Relaxed structures: Ta3Nb

Shear strain was applied to Ta3Nb between [001] and [100]. The strain is the decrease of the right angle between them, in hundredths of a radian. Indices refer to the conventional cell of the ordered crystal (Cmcm). On the cubic axes of the simpler crystal in which Nb and Ta aren't told apart, [001] is of the type <110> and [100] is of the type <100>. Only the atoms relaxed in the strained cells.

Ta3Nb (Cmcm), relaxed in PBEsol (VASP):
{"group": "Cmcm", "cell": {"a": 6.576, "b": 9.271, "c": 4.634}, "sites": [["Nb", "4c", 0, 0.3723, 0.25], ["Ta", "4c", 0, 0.1215, 0.75], ["Ta", "8g", 0.2469, 0.3748, 0.75]]}

Ta3Nb (Cmcm), +1.12% shear strain between [001] and [100], relaxed in r2SCAN (VASP):
{"group": "C2/c", "cell": {"a": 6.631, "b": 9.334, "c": 4.673, "beta": 90.64}, "sites": [["Nb", "4e", 0, 0.3721, 0.25], ["Ta", "4e", 0, 0.121, 0.75], ["Ta", "8f", 0.2468, 0.3747, 0.7492]]}

Ta3Nb (Cmcm), +1.12% shear strain between [001] and [100], relaxed in PBEsol (VASP):
{"group": "C2/c", "cell": {"a": 6.577, "b": 9.27, "c": 4.634, "beta": 90.64}, "sites": [["Nb", "4e", 0, 0.3723, 0.25], ["Ta", "4e", 0, 0.1215, 0.75], ["Ta", "8f", 0.2469, 0.3748, 0.7493]]}

Ta3Nb (Cmcm), +2.25% shear strain between [001] and [100], relaxed in r2SCAN (VASP):
{"group": "C2/c", "cell": {"a": 6.631, "b": 9.334, "c": 4.673, "beta": 91.29}, "sites": [["Nb", "4e", 0, 0.372, 0.25], ["Ta", "4e", 0, 0.121, 0.75], ["Ta", "8f", 0.2467, 0.3747, 0.7484]]}

Ta3Nb (Cmcm), +2.25% shear strain between [001] and [100], relaxed in PBEsol (VASP):
{"group": "C2/c", "cell": {"a": 6.577, "b": 9.27, "c": 4.634, "beta": 91.29}, "sites": [["Nb", "4e", 0, 0.3724, 0.25], ["Ta", "4e", 0, 0.1215, 0.75], ["Ta", "8f", 0.2469, 0.3748, 0.7486]]}

Ta3Nb (Cmcm), +3.38% shear strain between [001] and [100], relaxed in r2SCAN (VASP):
{"group": "C2/c", "cell": {"a": 6.632, "b": 9.334, "c": 4.674, "beta": 91.94}, "sites": [["Nb", "4e", 0, 0.372, 0.25], ["Ta", "4e", 0, 0.1209, 0.75], ["Ta", "8f", 0.2466, 0.3747, 0.7476]]}

Ta3Nb (Cmcm), +3.38% shear strain between [001] and [100], relaxed in PBEsol (VASP):
{"group": "C2/c", "cell": {"a": 6.578, "b": 9.27, "c": 4.634, "beta": 91.94}, "sites": [["Nb", "4e", 0, 0.3724, 0.25], ["Ta", "4e", 0, 0.1215, 0.75], ["Ta", "8f", 0.2469, 0.3748, 0.748]]}
